Relaxed structures: Sn2SeTe

In Sn2SeTe, every Sn atom was replaced by Cd or Pb. Each began in the structure of Sn2SeTe, and the atoms and the lattice relaxed within its symmetry.

Cd2SeTe (R-3m), held on the lattice of Sn2SeTe, relaxed in PBEsol (GPAW):
{"group": "R-3m", "cell": {"a": 4.323, "c": 21.079}, "sites": [["Cd", "6c", 0, 0, 0.2443], ["Se", "3b", 0, 0, 0.5], ["Te", "3a", 0, 0, 0]]}
